Relaxed structures: Co7Ni

The amount of Ir in Co7Ni was varied, by putting it in place of one Co atom (next to 12 Co) in cells of 64, 32 and 8 atoms. In each cell the atoms and the lattice relaxed.

Co7Ni (Fm-3m), spin-polarized, relaxed in LDA (VASP):
{"group": "Fm-3m", "cell": {"a": 6.852}, "sites": [["Co", "4a", 0, 0, 0], ["Co", "24d", 0, 0.25, 0.25], ["Ni", "4b", 0, 0, 0.5]]}

Co7Ni (Fm-3m), spin-polarized, relaxed in r2SCAN+rVV10 (our DFT code):
{"group": "Fm-3m", "cell": {"a": 6.983}, "sites": [["Co", "4a", 0, 0, 0], ["Co", "24d", 0, 0.25, 0.25], ["Ni", "4b", 0, 0, 0.5]]}

Co7Ni (Fm-3m), spin-polarized, relaxed in HSE06 (our DFT code):
{"group": "Fm-3m", "cell": {"a": 7.16}, "sites": [["Co", "4a", 0, 0, 0], ["Co", "24d", 0, 0.25, 0.25], ["Ni", "4b", 0, 0, 0.5]]}

Ir substituting for Co (next to 12 Co) in Co7Ni (Fm-3m), 1.79% Ir, spin-polarized, relaxed in r2SCAN (our DFT code):
{"group": "Fm-3m", "cell": {"a": 14.048}, "sites": [["Co", "4b", 0, 0, 0.5], ["Co", "24d", 0, 0.25, 0.25], ["Co", "48h", 0, 0.1275, 0.1275], ["Co", "48i", 0, 0.1251, 0.3749], ["Co", "96k", 0.1253, 0.1253, 0.2502], ["Ir", "4a", 0, 0, 0], ["Ni", "8c", 0.25, 0.25, 0.25], ["Ni", "24e", 0, 0, 0.2503]]}

Ir substituting for Co (next to 12 Co) in Co7Ni (Fm-3m), 1.79% Ir, spin-polarized, relaxed in PBEsol (our DFT code):
{"group": "Fm-3m", "cell": {"a": 13.889}, "sites": [["Co", "4b", 0, 0, 0.5], ["Co", "24d", 0, 0.25, 0.25], ["Co", "48h", 0, 0.1273, 0.1273], ["Co", "48i", 0, 0.125, 0.375], ["Co", "96k", 0.1251, 0.1251, 0.2501], ["Ir", "4a", 0, 0, 0], ["Ni", "8c", 0.25, 0.25, 0.25], ["Ni", "24e", 0, 0, 0.2504]]}

Ir substituting for Co (next to 12 Co) in Co7Ni (Fm-3m), 1.79% Ir, spin-polarized, relaxed in r2SCAN+rVV10 (our DFT code):
{"group": "Fm-3m", "cell": {"a": 14.0}, "sites": [["Co", "4b", 0, 0, 0.5], ["Co", "24d", 0, 0.25, 0.25], ["Co", "48h", 0, 0.1275, 0.1275], ["Co", "48i", 0, 0.1251, 0.3749], ["Co", "96k", 0.1253, 0.1253, 0.2502], ["Ir", "4a", 0, 0, 0], ["Ni", "8c", 0.25, 0.25, 0.25], ["Ni", "24e", 0, 0, 0.2502]]}

Ir substituting for Co (next to 12 Co) in Co7Ni (Fm-3m), 3.57% Ir, spin-polarized, relaxed in r2SCAN (our DFT code):
{"group": "Pm-3m", "cell": {"a": 7.044}, "sites": [["Co", "3c", 0, 0.5, 0.5], ["Co", "12i", 0, 0.2549, 0.2549], ["Co", "12j", 0.2512, 0.2512, 0.5], ["Ir", "1a", 0, 0, 0], ["Ni", "1b", 0.5, 0.5, 0.5], ["Ni", "3d", 0, 0, 0.5]]}

Ir substituting for Co (next to 12 Co) in Co7Ni (Fm-3m), 3.57% Ir, spin-polarized, relaxed in PBEsol (our DFT code):
{"group": "Pm-3m", "cell": {"a": 6.966}, "sites": [["Co", "3c", 0, 0.5, 0.5], ["Co", "12i", 0, 0.2547, 0.2547], ["Co", "12j", 0.2503, 0.2503, 0.5], ["Ir", "1a", 0, 0, 0], ["Ni", "1b", 0.5, 0.5, 0.5], ["Ni", "3d", 0, 0, 0.5]]}

Ir substituting for Co (next to 12 Co) in Co7Ni (Fm-3m), 3.57% Ir, spin-polarized, relaxed in r2SCAN+rVV10 (our DFT code):
{"group": "Pm-3m", "cell": {"a": 7.02}, "sites": [["Co", "3c", 0, 0.5, 0.5], ["Co", "12i", 0, 0.255, 0.255], ["Co", "12j", 0.2512, 0.2512, 0.5], ["Ir", "1a", 0, 0, 0], ["Ni", "1b", 0.5, 0.5, 0.5], ["Ni", "3d", 0, 0, 0.5]]}

Ir substituting for Co (next to 12 Co) in Co7Ni (Fm-3m), 14.3% Ir, spin-polarized, relaxed in r2SCAN (our DFT code):
{"group": "Fm-3m", "cell": {"a": 7.158}, "sites": [["Co", "24d", 0, 0.25, 0.25], ["Ir", "4a", 0, 0, 0], ["Ni", "4b", 0, 0, 0.5]]}

Ir substituting for Co (next to 12 Co) in Co7Ni (Fm-3m), 14.3% Ir, spin-polarized, relaxed in PBEsol (our DFT code):
{"group": "Fm-3m", "cell": {"a": 7.047}, "sites": [["Co", "24d", 0, 0.25, 0.25], ["Ir", "4a", 0, 0, 0], ["Ni", "4b", 0, 0, 0.5]]}

Ir substituting for Co (next to 12 Co) in Co7Ni (Fm-3m), 14.3% Ir, spin-polarized, relaxed in LDA (VASP):
{"group": "Fm-3m", "cell": {"a": 6.953}, "sites": [["Co", "24d", 0, 0.25, 0.25], ["Ir", "4a", 0, 0, 0], ["Ni", "4b", 0, 0, 0.5]]}

Ir substituting for Co (next to 12 Co) in Co7Ni (Fm-3m), 14.3% Ir, spin-polarized, relaxed in r2SCAN+rVV10 (our DFT code):
{"group": "Fm-3m", "cell": {"a": 7.133}, "sites": [["Co", "24d", 0, 0.25, 0.25], ["Ir", "4a", 0, 0, 0], ["Ni", "4b", 0, 0, 0.5]]}

Ir substituting for Co (next to 12 Co) in Co7Ni (Fm-3m), 14.3% Ir, spin-polarized, relaxed in HSE06 (our DFT code):
{"group": "Fm-3m", "cell": {"a": 7.295}, "sites": [["Co", "24d", 0, 0.25, 0.25], ["Ir", "4a", 0, 0, 0], ["Ni", "4b", 0, 0, 0.5]]}
